Crystal record: SrMnOTe (Cmcm)

This crystal was modelled from SrCuOS (Cmcm; itself made from SrCuO2 by substitution) by replacing S by Te, then replacing Cu by Ni, then replacing Ni by Mn.

How was it computed?
PBEsol: plane-wave DFT, gave the structure
HSEsol: hybrid DFT, at the PBEsol geometry
CHGNet 0.3.0: machine-learned potential, relaxed for itself

Computing times, on virtual CPUs of a shared Intel Xeon (Granite Rapids) server
Method | k-points | One run
PBEsol | 8×9×8 | 2.8 min on 2 CPUs
r2SCAN | 8×9×8 | 72 s on 8 CPUs
HSEsol | 4×5×4 | 2.5 min on 8 CPUs
CHGNet 0.3.0 | n/a | under 1 s on 1 CPU
One run is the wall time to compute the 8-atom cell from scratch, at fixed geometry with those k-points, plus any analysis of its bands, orbitals and charges, which differs between methods.

A machine-learned potential finds that this structure, once disturbed, distorts and gains at least 258 meV per atom. The formation energy's elemental references include antiferromagnetic fcc Mn. The density of states is a broadened average over interpolated bands, and can be 20% or more from the value at the Fermi level itself. Bulk SrMnOTe was computed with parallel spins. At its relaxed geometry under PBEsol, the lower of two antiparallel starts ends about 55 meV per magnetic atom higher, and no other order was tried.

Where are the atoms?
The crystal is orthorhombic (Cmcm). Its primitive cell in POSCAR format:
SrMnOTe
1.0
4.4329 0 0
0 0 4.1152
2.2164 -9.8097 0
O Te Mn Sr
2 2 2 2
Direct
0.9536 0.25 0.0927
0.0464 0.75 0.9073
0.8154 0.75 0.3692
0.1846 0.25 0.6308
0.0515 0.25 0.897
0.9485 0.75 0.103
0.6252 0.75 0.7495
0.3748 0.25 0.2505

What does the calculation predict?
Property | Method and value
Formation energy (eV/atom) | PBEsol gives −1.286
Spin moment per atom (μB) | PBEsol gives 0.93, HSEsol gives 1.06
Volume per atom (Å³) | PBEsol gives 22.37, CHGNet 0.3.0 gives 25.37
Density of states at E_F (states/eV per atom) | PBEsol gives 0.33

It has no band gap in PBEsol, and the states at the Fermi level are mainly Mn d.

What is known of its stability?
At 0 K, CHGNet 0.3.0 finds it unstable, with imaginary vibration at the zone centre (down to 38i cm⁻¹).